Relaxed structures from a DFT study of interstitial C in Sc2O3 (Ia-3)

They can include metastable forms and reference structures, such as a clean host or a free molecule. Learned potentials proposed many of the starting structures, and made any amorphous part.

A periodic cell (CO96Sc64, charge +2), relaxed in r2SCAN:
161
Lattice="-9.8336 -9.8336 0 -9.8336 0 -9.8336 0 -9.8336 -9.8336" pbc="T T T"
O -11.232 -11.108 -18.731
O -13.807 -13.353 -18.401
O -16.021 -15.685 -18.325
Sc -12.643 -14.744 -17.209
Sc -11.959 -9.818 -17.245
Sc -14.731 -12.274 -16.88
Sc -9.81 -7.344 -16.907
O -16 -13.784 -16.169
O -15.66 -18.27 -16.061
O -13.458 -10.753 -16.147
O -8.545 -8.859 -16.094
O -13.824 -16.13 -16.045
O -10.774 -11.214 -16.047
O -18.127 -15.987 -15.904
O -13.339 -13.445 -15.702
O -11.242 -8.537 -15.718
Sc -17.094 -17.457 -14.886
Sc -12.305 -16.855 -14.755
Sc -14.733 -14.721 -14.759
Sc -9.848 -14.728 -14.751
Sc -17.165 -12.618 -14.76
Sc -9.897 -9.883 -14.843
Sc -12.319 -11.929 -14.745
Sc -4.928 -9.843 -14.746
O -13.395 -18.379 -13.815
O -16.133 -16.003 -13.828
O -11.236 -13.431 -13.812
O -8.454 -10.996 -13.799
O -13.394 -8.552 -13.829
C -9.754 -6.849 -13.845
O -10.781 -16.123 -13.478
O -15.685 -13.345 -13.461
O -13.818 -11.221 -13.457
O -9.111 -7.959 -13.54
O -13.468 -15.687 -13.36
O -18.366 -13.817 -13.396
O -8.555 -13.745 -13.358
O -11.128 -10.719 -13.374
O -6.317 -8.843 -13.391
O -10.926 -6.786 -13.254
Sc -14.761 -17.193 -12.648
Sc -9.855 -12.263 -12.639
Sc -16.87 -14.741 -12.3
Sc -11.954 -14.735 -12.305
Sc -12.665 -9.829 -12.288
Sc -2.812 -9.834 -12.303
Sc -11.989 -4.892 -12.252
Sc -7.652 -9.895 -12.223
Sc -9.845 -17.202 -11.969
Sc -4.907 -12.297 -11.951
Sc -14.762 -12.286 -11.937
Sc -9.884 -7.43 -11.492
O -8.554 -15.683 -11.274
O -11.134 -18.721 -11.247
O -13.477 -13.807 -11.228
O -16.05 -10.764 -11.228
O -6.189 -10.776 -11.241
O -8.569 -5.851 -11.196
O -10.794 -13.327 -11.133
O -18.741 -11.236 -11.128
O -8.878 -11.241 -11.107
O -11.152 -8.967 -11.124
O -13.825 -8.437 -11.124
O -3.994 -8.438 -11.135
O -5.867 -6.298 -11.128
O -10.783 -3.529 -11.122
O -11.242 -16.027 -10.798
O -16.163 -13.456 -10.778
O -6.294 -13.456 -10.776
O -13.368 -11.118 -10.771
O -3.525 -11.12 -10.779
O -8.412 -8.591 -10.762
O -11.268 -6.188 -10.695
Sc -7.386 -16.86 -9.875
Sc -9.845 -14.748 -9.871
Sc -2.463 -7.706 -9.859
Sc -14.754 -14.734 -9.842
Sc -12.313 -12.644 -9.84
Sc -7.365 -11.958 -9.82
Sc -17.215 -11.929 -9.842
Sc -9.85 -9.92 -9.769
Sc -14.774 -9.838 -9.838
Sc -4.897 -9.827 -9.829
Sc -12.358 -7.765 -9.773
Sc -7.338 -6.995 -9.808
Sc -9.827 -4.86 -9.791
Sc -12.289 -2.787 -9.826
O -8.467 -13.447 -8.953
O -11.245 -11.141 -8.871
O -16.159 -8.538 -8.9
O -6.314 -8.539 -8.909
O -13.365 -6.209 -8.891
O -3.532 -6.196 -8.903
O -8.439 -3.611 -8.88
O -8.906 -16.136 -8.619
O -5.854 -11.216 -8.557
O -0.941 -8.42 -8.562
O -8.905 -6.311 -8.552
O -13.821 -13.354 -8.542
O -15.702 -11.219 -8.544
O -3.634 -8.883 -8.453
O -10.768 -8.452 -8.535
O -11.129 -13.832 -8.44
O -8.546 -10.794 -8.418
O -13.481 -8.908 -8.421
O -6.215 -5.841 -8.441
O -11.119 -3.95 -8.428
O -8.555 -0.912 -8.441
Sc -4.937 -7.374 -7.752
Sc -9.85 -12.303 -7.736
Sc -14.756 -7.359 -7.744
Sc -9.825 -2.442 -7.732
Sc -7.653 -14.698 -7.479
Sc -16.869 -9.828 -7.39
Sc -7.028 -9.824 -7.373
Sc -7.733 -4.907 -7.355
Sc -2.817 -4.903 -7.39
Sc -11.955 -9.842 -7.342
Sc -9.842 -7.373 -7.015
Sc -4.928 -2.45 -7.027
O -8.823 -13.305 -6.259
O -13.471 -10.78 -6.287
O -8.552 -8.894 -6.311
O -11.131 -5.85 -6.313
O -6.224 -3.955 -6.302
O -10.788 -11.257 -6.196
O -5.858 -8.43 -6.214
O -4.024 -6.297 -6.239
O -1.285 -5.867 -6.248
O -8.9 -3.492 -6.2
O -6.304 -11.107 -5.87
O -8.451 -6.189 -5.852
O -3.532 -3.635 -5.862
O -6.326 -1.269 -5.861
O -11.238 -8.554 -5.844
Sc -9.722 -14.661 -5.067
Sc -2.615 -7.077 -5.029
Sc -12.297 -11.976 -4.911
Sc -9.836 -9.848 -4.917
Sc -4.94 -9.835 -4.921
Sc -7.388 -7.718 -4.92
Sc -4.941 -4.891 -4.918
Sc -7.389 -2.77 -4.918
O -8.439 -11.13 -3.983
O -6.313 -6.19 -3.986
O -1.373 -3.745 -3.984
O -8.913 -8.447 -3.644
O -3.599 -5.863 -3.563
O -5.865 -3.501 -3.637
O -3.989 -1.397 -3.633
O -11.13 -10.824 -3.521
O -6.222 -8.885 -3.527
Sc -9.824 -12.313 -2.816
Sc -4.938 -7.371 -2.816
Sc -7.738 -9.833 -2.469
Sc -7.037 -4.898 -2.471
O -3.62 -3.977 -1.418
O -5.855 -6.296 -1.313
O -8.451 -8.545 -0.96
Sc -9.842 -9.82 -0.022
Sc -4.913 -4.921 -0.016

A periodic cell (CO96Sc64, charge +4), relaxed in r2SCAN:
161
Lattice="-9.8336 -9.8336 0 -9.8336 0 -9.8336 0 -9.8336 -9.8336" pbc="T T T"
O -11.225 -11.1 -18.7
O -13.804 -13.351 -18.359
O -15.993 -15.677 -18.27
Sc -12.623 -14.743 -17.179
Sc -11.982 -9.849 -17.216
Sc -9.913 -7.424 -16.915
Sc -14.731 -12.272 -16.847
O -15.575 -18.312 -16.058
O -16.025 -13.802 -16.14
O -13.461 -10.763 -16.123
O -8.497 -8.796 -16.101
O -13.801 -16.135 -16.024
O -10.784 -11.24 -16.037
O -13.349 -13.452 -15.672
O -11.207 -8.55 -15.662
O -8.852 -6.445 -14.959
Sc -9.863 -9.956 -14.845
Sc -7.096 -7.813 -14.81
Sc -12.276 -16.859 -14.729
Sc -14.72 -14.733 -14.743
Sc -9.828 -14.737 -14.725
Sc -17.183 -12.636 -14.729
Sc -12.316 -11.948 -14.716
Sc -14.776 -9.841 -14.728
C -9.494 -7.026 -14.022
O -16.152 -16.044 -13.879
O -13.367 -18.381 -13.787
O -11.223 -13.44 -13.779
O -8.427 -11.018 -13.786
O -13.369 -8.555 -13.814
O -15.717 -13.362 -13.451
O -9.047 -8.125 -13.507
O -10.549 -6.488 -13.507
O -10.766 -16.128 -13.434
O -18.458 -13.824 -13.411
O -13.813 -11.233 -13.442
O -11.101 -10.731 -13.37
O -6.255 -8.896 -13.364
O -13.464 -15.685 -13.336
O -8.534 -13.767 -13.32
Sc -14.72 -17.185 -12.619
Sc -9.837 -12.285 -12.612
Sc -16.888 -14.736 -12.302
Sc -11.94 -14.74 -12.277
Sc -12.65 -9.842 -12.282
Sc -2.794 -9.824 -12.265
Sc -7.661 -9.911 -12.198
Sc -12.011 -4.835 -12.179
Sc -9.823 -17.2 -11.92
Sc -14.76 -12.29 -11.929
Sc -4.905 -12.284 -11.917
Sc -9.869 -7.392 -11.562
O -11.12 -18.713 -11.207
O -8.535 -15.682 -11.151
O -13.468 -13.804 -11.218
O -16.034 -10.77 -11.209
O -6.185 -10.763 -11.214
O -11.128 -8.926 -11.168
O -8.564 -5.84 -11.202
O -10.766 -13.347 -11.092
O -18.726 -11.217 -11.093
O -8.87 -11.228 -11.095
O -13.803 -8.447 -11.111
O -3.988 -8.426 -11.107
O -5.88 -6.287 -11.148
O -10.782 -3.497 -11.077
O -16.174 -13.464 -10.784
O -13.354 -11.122 -10.766
O -8.42 -8.564 -10.781
O -11.263 -6.182 -10.764
O -11.22 -16.025 -10.742
O -6.283 -13.448 -10.735
O -3.521 -11.109 -10.748
Sc -7.348 -16.866 -9.81
Sc -14.759 -14.734 -9.843
Sc -9.861 -14.746 -9.822
Sc -12.312 -12.638 -9.827
Sc -17.197 -11.936 -9.822
Sc -7.342 -11.919 -9.814
Sc -9.839 -9.881 -9.776
Sc -19.66 -9.828 -9.832
Sc -14.749 -9.844 -9.831
Sc -4.894 -9.82 -9.797
Sc -12.329 -7.755 -9.787
Sc -2.478 -7.702 -9.841
Sc -7.341 -6.995 -9.805
Sc -14.727 -4.916 -9.814
Sc -9.819 -4.856 -9.778
Sc -12.291 -2.768 -9.776
O -8.44 -13.421 -8.951
O -11.229 -11.123 -8.871
O -16.118 -8.536 -8.874
O -6.319 -8.536 -8.892
O -13.328 -6.203 -8.882
O -3.542 -6.197 -8.895
O -8.432 -3.614 -8.869
O -13.824 -13.354 -8.541
O -15.687 -11.226 -8.532
O -5.846 -11.214 -8.528
O -10.752 -8.438 -8.538
O -0.954 -8.421 -8.536
O -8.898 -6.304 -8.543
O -11.123 -13.81 -8.411
O -8.542 -10.775 -8.416
O -13.443 -8.907 -8.426
O -3.631 -8.879 -8.425
O -6.212 -5.84 -8.442
O -11.109 -3.955 -8.41
O -8.545 -0.915 -8.41
O -8.819 -16.082 -8.345
Sc -9.857 -12.262 -7.743
Sc -14.693 -7.366 -7.734
Sc -4.946 -7.369 -7.731
Sc -9.809 -2.457 -7.712
Sc -7.609 -14.571 -7.565
Sc -16.838 -9.845 -7.394
Sc -2.838 -4.899 -7.397
Sc -11.927 -9.823 -7.343
Sc -7.026 -9.819 -7.346
Sc -7.72 -4.913 -7.341
Sc -9.822 -7.368 -7.003
Sc -4.918 -2.462 -7.016
O -8.844 -13.412 -6.275
O -13.445 -10.777 -6.291
O -8.537 -8.886 -6.283
O -11.11 -5.851 -6.282
O -1.304 -5.852 -6.267
O -6.194 -3.972 -6.273
O -10.748 -11.275 -6.171
O -5.848 -8.436 -6.19
O -4.019 -6.299 -6.213
O -8.879 -3.495 -6.175
O -6.314 -11.124 -5.842
O -11.219 -8.554 -5.835
O -8.431 -6.19 -5.831
O -3.503 -3.624 -5.846
O -6.305 -1.276 -5.841
Sc -10.01 -14.409 -5.042
Sc -2.614 -7.072 -5.014
Sc -12.315 -11.911 -4.898
Sc -9.812 -9.825 -4.889
Sc -7.365 -7.705 -4.892
Sc -4.915 -4.882 -4.884
Sc -7.359 -2.791 -4.894
Sc -4.859 -0.05 -4.901
O -8.43 -11.132 -3.947
O -6.274 -6.183 -3.942
O -1.477 -3.627 -3.901
O -8.884 -8.434 -3.603
O -5.841 -3.51 -3.596
O -3.973 -1.393 -3.602
O -11.115 -10.775 -3.5
O -6.198 -8.879 -3.497
O -3.506 -5.885 -3.535
Sc -9.829 -12.252 -2.752
Sc -4.913 -7.377 -2.784
Sc -7.713 -9.818 -2.437
Sc -7.022 -4.901 -2.42
O -3.628 -3.958 -1.369
O -5.841 -6.308 -1.262
O -8.434 -8.534 -0.902

A periodic cell (CO96Sc64), relaxed in r2SCAN:
161
Lattice="-9.8336 -9.8336 0 -9.8336 0 -9.8336 0 -9.8336 -9.8336" pbc="T T T"
O -11.198 -11.069 -18.694
O -13.807 -13.34 -18.376
O -16.026 -15.681 -18.265
C -8.781 -9.376 -17.56
Sc -12.639 -14.735 -17.201
Sc -11.97 -9.793 -17.212
Sc -9.853 -7.439 -16.985
Sc -14.765 -12.284 -16.858
O -16.048 -13.813 -16.138
O -13.48 -10.761 -16.146
O -8.527 -9.235 -16.121
O -15.63 -18.222 -16.033
O -13.79 -16.124 -16.041
O -10.827 -11.251 -15.992
O -18.278 -16.141 -15.74
O -13.373 -13.456 -15.685
O -11.191 -8.553 -15.696
Sc -14.756 -14.749 -14.758
Sc -7.345 -7.74 -14.75
Sc -9.824 -4.951 -14.767
Sc -12.283 -16.853 -14.749
Sc -17.218 -12.644 -14.745
Sc -12.329 -11.951 -14.735
Sc -9.905 -9.884 -14.671
O -13.334 -18.374 -13.801
O -16.168 -16.051 -13.825
O -11.229 -13.466 -13.82
O -8.452 -11.139 -13.79
O -13.349 -8.54 -13.83
O -10.78 -16.14 -13.465
O -15.689 -13.363 -13.463
O -13.835 -11.213 -13.463
O -8.888 -8.448 -13.499
O -10.762 -6.317 -13.468
O -13.477 -15.688 -13.362
O -18.376 -13.817 -13.355
O -6.197 -8.903 -13.367
O -8.537 -13.82 -13.348
O -11.145 -10.806 -13.314
Sc -14.758 -17.21 -12.654
Sc -9.826 -12.319 -12.632
Sc -16.858 -14.744 -12.296
Sc -11.963 -14.732 -12.306
Sc -12.642 -9.818 -12.299
Sc -7.718 -9.847 -12.296
Sc -2.793 -9.834 -12.274
Sc -11.923 -4.907 -12.295
Sc -14.752 -12.281 -11.952
Sc -9.843 -17.188 -11.942
Sc -4.906 -12.292 -11.939
Sc -9.815 -7.368 -11.95
O -11.134 -18.69 -11.219
O -8.54 -15.683 -11.226
O -13.482 -13.801 -11.232
O -16.022 -10.763 -11.228
O -6.207 -10.784 -11.236
O -11.1 -8.886 -11.24
O -4.041 -8.468 -11.155
O -8.539 -5.84 -11.224
O -10.786 -13.346 -11.127
O -8.895 -11.231 -11.118
O -13.767 -8.419 -11.134
O -5.856 -6.295 -11.128
O -10.767 -3.503 -11.106
O -18.724 -11.176 -11.02
O -11.251 -15.996 -10.804
O -6.297 -13.462 -10.767
O -16.176 -13.435 -10.774
O -13.322 -11.125 -10.802
O -3.521 -11.113 -10.755
O -8.429 -8.54 -10.796
O -11.2 -6.192 -10.777
Sc -14.674 -9.828 -9.874
Sc -2.57 -7.642 -9.911
Sc -7.374 -16.876 -9.801
Sc -14.771 -14.721 -9.829
Sc -9.836 -14.738 -9.85
Sc -12.289 -12.645 -9.833
Sc -17.181 -11.932 -9.827
Sc -7.376 -11.947 -9.834
Sc -9.821 -9.834 -9.837
Sc -4.942 -9.83 -9.828
Sc -12.248 -7.714 -9.837
Sc -7.383 -7.014 -9.833
Sc -9.823 -4.893 -9.831
Sc -12.282 -2.774 -9.823
Sc -9.866 -19.479 -9.699
O -15.974 -8.502 -8.981
O -8.438 -13.457 -8.894
O -11.217 -11.125 -8.898
O -6.349 -8.535 -8.888
O -13.324 -6.186 -8.904
O -3.581 -6.17 -8.905
O -8.453 -3.564 -8.865
O -8.909 -16.099 -8.574
O -15.618 -11.237 -8.578
O -1.218 -8.218 -8.606
O -13.805 -13.353 -8.544
O -5.871 -11.228 -8.543
O -10.733 -8.433 -8.549
O -8.901 -6.279 -8.544
O -11.121 -13.81 -8.445
O -8.546 -10.775 -8.439
O -13.399 -8.891 -8.444
O -3.709 -8.898 -8.438
O -6.228 -5.835 -8.449
O -11.131 -3.968 -8.437
O -8.527 -0.944 -8.135
Sc -14.683 -7.339 -7.755
Sc -9.829 -12.3 -7.725
Sc -4.942 -7.366 -7.726
Sc -9.9 -2.495 -7.649
Sc -7.732 -14.768 -7.38
Sc -16.578 -9.774 -7.427
Sc -11.902 -9.832 -7.374
Sc -7.036 -9.829 -7.37
Sc -7.73 -4.899 -7.367
Sc -2.804 -4.927 -7.382
Sc -9.819 -7.366 -7.02
Sc -4.881 -2.463 -7.005
O -13.421 -10.766 -6.306
O -8.544 -8.894 -6.296
O -1.285 -5.862 -6.328
O -11.112 -5.844 -6.313
O -6.196 -3.976 -6.31
O -8.893 -13.389 -6.204
O -10.74 -11.23 -6.193
O -5.866 -8.431 -6.199
O -3.977 -6.313 -6.209
O -8.899 -3.532 -6.178
O -11.212 -8.537 -5.851
O -8.429 -6.202 -5.852
O -3.501 -3.632 -5.852
O -6.326 -11.121 -5.849
O -6.228 -1.308 -5.811
Sc -12.256 -11.951 -4.909
Sc -14.707 -9.848 -4.896
Sc -9.822 -9.829 -4.901
Sc -4.931 -9.822 -4.914
Sc -7.373 -7.721 -4.901
Sc -2.441 -7.021 -4.936
Sc -9.825 -4.924 -4.901
Sc -4.907 -4.915 -4.914
Sc -7.356 -2.793 -4.915
O -6.298 -6.2 -3.977
O -1.359 -3.631 -3.971
O -8.427 -11.119 -3.934
O -8.897 -8.432 -3.619
O -5.844 -3.522 -3.623
O -3.946 -1.399 -3.619
O -11.102 -10.774 -3.504
O -6.205 -8.884 -3.506
O -3.61 -5.85 -3.526
Sc -9.81 -12.272 -2.765
Sc -4.908 -7.364 -2.808
Sc -7.733 -9.816 -2.416
Sc -7.016 -4.921 -2.45
O -3.609 -3.968 -1.386
O -5.846 -6.307 -1.283
O -8.447 -8.51 -0.94
Sc -4.91 -4.908 -0.003

A periodic cell (CO96Sc64, charge +1, atomic moments summing to 0.7 μB), relaxed in r2SCAN:
161
Lattice="-9.8336 -9.8336 0 -9.8336 0 -9.8336 0 -9.8336 -9.8336" pbc="T T T"
O -11.185 -11.071 -18.697
O -13.813 -13.343 -18.378
O -16.036 -15.686 -18.273
C -8.835 -9.429 -17.554
Sc -12.653 -14.741 -17.203
Sc -11.997 -9.796 -17.219
Sc -9.91 -7.355 -16.975
Sc -14.776 -12.285 -16.864
O -8.53 -9.221 -16.205
O -16.055 -13.815 -16.143
O -13.487 -10.765 -16.149
O -15.645 -18.246 -16.024
O -13.808 -16.131 -16.042
O -10.824 -11.238 -16.009
O -18.294 -16.141 -15.746
O -13.377 -13.458 -15.688
O -11.183 -8.548 -15.71
Sc -12.289 -16.853 -14.754
Sc -14.759 -14.742 -14.76
Sc -9.828 -4.937 -14.754
Sc -9.833 -14.757 -14.741
Sc -17.223 -12.642 -14.748
Sc -12.332 -11.952 -14.744
Sc -9.917 -9.883 -14.671
Sc -7.339 -7.71 -14.732
O -13.335 -18.374 -13.796
O -16.172 -16.044 -13.825
O -11.232 -13.46 -13.821
O -8.455 -11.132 -13.811
O -13.352 -8.544 -13.832
O -10.785 -16.136 -13.47
O -15.696 -13.361 -13.464
O -13.832 -11.216 -13.466
O -8.888 -8.445 -13.524
O -10.771 -6.315 -13.473
O -13.481 -15.686 -13.364
O -18.383 -13.814 -13.355
O -8.541 -13.816 -13.352
O -6.199 -8.896 -13.363
O -11.142 -10.795 -13.329
Sc -14.757 -17.205 -12.647
Sc -9.83 -12.316 -12.635
Sc -16.867 -14.744 -12.297
Sc -11.966 -14.731 -12.306
Sc -12.645 -9.819 -12.301
Sc -7.723 -9.845 -12.301
Sc -2.8 -9.838 -12.274
Sc -11.933 -4.908 -12.293
Sc -9.843 -17.174 -11.952
Sc -14.753 -12.281 -11.958
Sc -9.825 -7.37 -11.958
Sc -4.913 -12.295 -11.933
O -11.136 -18.689 -11.228
O -8.544 -15.68 -11.23
O -13.488 -13.799 -11.232
O -16.033 -10.765 -11.226
O -6.215 -10.783 -11.242
O -11.111 -8.885 -11.244
O -4.038 -8.463 -11.151
O -8.55 -5.841 -11.23
O -10.789 -13.343 -11.128
O -8.899 -11.228 -11.128
O -13.784 -8.424 -11.137
O -5.861 -6.292 -11.131
O -10.773 -3.504 -11.107
O -18.735 -11.174 -11.015
O -11.254 -16.002 -10.801
O -6.304 -13.462 -10.768
O -16.18 -13.438 -10.778
O -13.338 -11.118 -10.799
O -3.525 -11.111 -10.751
O -8.437 -8.539 -10.808
O -11.208 -6.195 -10.779
Sc -9.843 -14.734 -9.853
Sc -17.181 -11.949 -9.852
Sc -14.691 -9.819 -9.884
Sc -2.574 -7.647 -9.9
Sc -9.9 -19.493 -9.783
Sc -7.372 -16.862 -9.824
Sc -4.914 -14.738 -9.839
Sc -12.293 -12.638 -9.836
Sc -7.385 -11.945 -9.836
Sc -9.829 -9.836 -9.844
Sc -4.954 -9.83 -9.83
Sc -12.26 -7.716 -9.839
Sc -7.39 -7.013 -9.839
Sc -9.831 -4.898 -9.838
Sc -4.942 -4.895 -9.83
Sc -12.292 -2.778 -9.828
O -8.445 -13.459 -8.897
O -11.228 -11.121 -8.897
O -16.036 -8.531 -8.939
O -6.36 -8.535 -8.893
O -13.339 -6.193 -8.904
O -3.584 -6.176 -8.903
O -8.465 -3.551 -8.865
O -8.912 -16.116 -8.577
O -15.632 -11.249 -8.567
O -10.751 -8.435 -8.553
O -1.211 -8.255 -8.597
O -13.809 -13.354 -8.545
O -5.879 -11.228 -8.547
O -8.908 -6.277 -8.548
O -6.235 -5.833 -8.451
O -11.129 -13.811 -8.449
O -8.556 -10.772 -8.444
O -13.434 -8.895 -8.445
O -3.721 -8.895 -8.439
O -11.139 -3.972 -8.435
O -8.508 -0.913 -8.105
Sc -14.702 -7.336 -7.755
Sc -9.836 -12.297 -7.728
Sc -4.958 -7.368 -7.722
Sc -9.915 -2.518 -7.654
Sc -7.735 -14.76 -7.386
Sc -16.502 -9.839 -7.376
Sc -11.921 -9.83 -7.374
Sc -7.045 -9.83 -7.374
Sc -7.734 -4.902 -7.369
Sc -2.815 -4.925 -7.389
Sc -9.831 -7.366 -7.023
Sc -4.869 -2.495 -6.996
O -13.437 -10.768 -6.303
O -8.553 -8.893 -6.3
O -1.291 -5.853 -6.33
O -11.123 -5.844 -6.314
O -6.202 -3.978 -6.306
O -8.9 -13.389 -6.205
O -10.75 -11.226 -6.196
O -5.874 -8.433 -6.198
O -3.979 -6.314 -6.21
O -8.904 -3.529 -6.183
O -6.333 -11.121 -5.852
O -11.223 -8.538 -5.854
O -8.437 -6.201 -5.858
O -3.501 -3.637 -5.849
O -6.222 -1.308 -5.812
Sc -12.257 -11.947 -4.909
Sc -9.829 -9.825 -4.903
Sc -4.939 -9.825 -4.919
Sc -7.382 -7.72 -4.907
Sc -2.456 -7.025 -4.929
Sc -4.913 -4.923 -4.911
Sc -7.365 -2.805 -4.91
Sc -4.859 -0.014 -4.864
O -6.305 -6.201 -3.978
O -1.366 -3.629 -3.97
O -8.434 -11.119 -3.932
O -8.902 -8.43 -3.619
O -5.848 -3.521 -3.623
O -3.949 -1.402 -3.612
O -11.108 -10.773 -3.503
O -6.209 -8.886 -3.508
O -3.616 -5.852 -3.527
Sc -9.821 -12.273 -2.77
Sc -4.914 -7.364 -2.814
Sc -7.018 -4.918 -2.453
Sc -7.737 -9.813 -2.43
O -3.615 -3.969 -1.386
O -5.85 -6.31 -1.286
O -8.453 -8.513 -0.934

A periodic cell (CO96Sc64, charge +3, atomic moments summing to 0.7 μB), relaxed in r2SCAN:
161
Lattice="-9.8336 -9.8336 0 -9.8336 0 -9.8336 0 -9.8336 -9.8336" pbc="T T T"
Sc -19.659 -19.657 -19.658
O -11.214 -11.118 -18.727
O -13.807 -13.355 -18.366
O -16.005 -15.676 -18.265
Sc -12.627 -14.747 -17.187
Sc -12.001 -9.871 -17.244
Sc -14.745 -12.285 -16.853
Sc -9.925 -7.425 -16.856
O -16.036 -13.813 -16.135
O -13.477 -10.785 -16.135
O -8.52 -8.835 -16.115
O -15.608 -18.297 -16.049
O -13.798 -16.141 -16.028
O -10.784 -11.25 -16.04
O -13.352 -13.459 -15.68
O -11.331 -8.616 -15.744
O -8.792 -6.418 -15.005
Sc -9.884 -9.917 -14.837
Sc -7.148 -7.795 -14.775
Sc -12.274 -16.858 -14.731
Sc -14.719 -14.739 -14.744
Sc -9.827 -14.738 -14.73
Sc -17.189 -12.635 -14.725
Sc -12.315 -11.949 -14.729
Sc -14.769 -9.841 -14.737
C -9.643 -7.187 -14.267
O -16.12 -16.046 -13.862
O -13.363 -18.381 -13.793
O -11.225 -13.444 -13.786
O -8.445 -11.033 -13.802
O -13.372 -8.553 -13.805
O -15.708 -13.363 -13.454
O -9.025 -8.173 -13.527
O -10.574 -6.483 -13.538
O -10.76 -16.128 -13.438
O -18.436 -13.794 -13.378
O -13.815 -11.231 -13.448
O -11.114 -10.737 -13.371
O -6.245 -8.899 -13.357
O -13.452 -15.686 -13.338
O -8.539 -13.772 -13.325
Sc -14.718 -17.188 -12.623
Sc -9.843 -12.282 -12.623
Sc -16.883 -14.745 -12.304
Sc -11.934 -14.741 -12.277
Sc -12.649 -9.838 -12.283
Sc -2.797 -9.827 -12.269
Sc -7.684 -9.893 -12.226
Sc -12.002 -4.856 -12.203
Sc -9.824 -17.201 -11.923
Sc -14.756 -12.291 -11.931
Sc -4.911 -12.287 -11.925
Sc -9.844 -7.373 -11.677
O -11.118 -18.717 -11.215
O -8.541 -15.681 -11.153
O -13.463 -13.806 -11.218
O -16.033 -10.77 -11.211
O -6.203 -10.765 -11.229
O -11.12 -8.909 -11.185
O -8.553 -5.835 -11.191
O -10.763 -13.35 -11.094
O -18.722 -11.214 -11.097
O -8.88 -11.224 -11.106
O -13.805 -8.444 -11.11
O -3.983 -8.432 -11.114
O -5.87 -6.294 -11.141
O -10.782 -3.507 -11.085
O -16.165 -13.465 -10.785
O -13.353 -11.121 -10.765
O -3.53 -11.116 -10.754
O -8.425 -8.553 -10.795
O -11.247 -6.191 -10.785
O -11.221 -16.029 -10.746
O -6.29 -13.45 -10.743
Sc -7.36 -16.864 -9.802
Sc -9.865 -14.754 -9.814
Sc -14.757 -14.739 -9.841
Sc -12.308 -12.639 -9.826
Sc -17.198 -11.939 -9.824
Sc -7.354 -11.922 -9.823
Sc -9.84 -9.861 -9.793
Sc -14.748 -9.84 -9.828
Sc -4.91 -9.82 -9.815
Sc -12.314 -7.748 -9.802
Sc -2.47 -7.711 -9.836
Sc -7.35 -6.997 -9.808
Sc -14.735 -4.919 -9.819
Sc -9.82 -4.872 -9.786
Sc -12.291 -2.784 -9.792
O -8.436 -13.433 -8.933
O -11.227 -11.12 -8.876
O -16.124 -8.537 -8.874
O -6.325 -8.539 -8.893
O -13.333 -6.205 -8.889
O -3.537 -6.201 -8.892
O -8.431 -3.62 -8.873
O -13.824 -13.353 -8.541
O -15.688 -11.225 -8.532
O -5.854 -11.219 -8.539
O -10.756 -8.438 -8.536
O -0.948 -8.424 -8.542
O -8.897 -6.305 -8.536
O -8.842 -16.099 -8.357
O -11.125 -13.806 -8.413
O -8.546 -10.775 -8.425
O -13.445 -8.903 -8.428
O -3.645 -8.887 -8.444
O -6.209 -5.843 -8.439
O -11.114 -3.965 -8.415
O -8.541 -0.925 -8.417
Sc -9.857 -12.264 -7.736
Sc -14.703 -7.371 -7.731
Sc -4.94 -7.373 -7.73
Sc -9.814 -2.46 -7.717
Sc -7.644 -14.603 -7.531
Sc -16.848 -9.842 -7.385
Sc -7.027 -9.824 -7.353
Sc -2.837 -4.904 -7.387
Sc -11.928 -9.822 -7.349
Sc -7.718 -4.912 -7.344
Sc -9.822 -7.368 -7.004
Sc -4.919 -2.461 -7.016
O -8.86 -13.415 -6.252
O -13.448 -10.774 -6.294
O -8.539 -8.889 -6.288
O -11.111 -5.849 -6.286
O -1.316 -5.848 -6.279
O -6.197 -3.971 -6.278
O -10.752 -11.261 -6.178
O -5.851 -8.439 -6.195
O -4.014 -6.304 -6.206
O -8.88 -3.502 -6.181
O -6.319 -11.127 -5.847
O -11.22 -8.551 -5.838
O -8.43 -6.192 -5.835
O -3.512 -3.623 -5.845
O -6.305 -1.277 -5.84
Sc -9.969 -14.478 -4.99
Sc -2.576 -7.073 -4.997
Sc -12.311 -11.918 -4.902
Sc -9.816 -9.825 -4.892
Sc -7.366 -7.711 -4.897
Sc -4.917 -4.893 -4.89
Sc -7.367 -2.791 -4.898
Sc -4.87 -0.037 -4.907
O -8.432 -11.121 -3.953
O -6.286 -6.189 -3.945
O -1.466 -3.633 -3.91
O -8.886 -8.432 -3.607
O -5.848 -3.514 -3.602
O -3.977 -1.393 -3.609
O -11.119 -10.777 -3.506
O -6.2 -8.884 -3.505
O -3.536 -5.882 -3.532
Sc -9.829 -12.253 -2.753
Sc -4.916 -7.377 -2.787
Sc -7.714 -9.818 -2.44
Sc -7.028 -4.906 -2.424
O -3.629 -3.97 -1.38
O -5.851 -6.311 -1.263
O -8.432 -8.533 -0.908
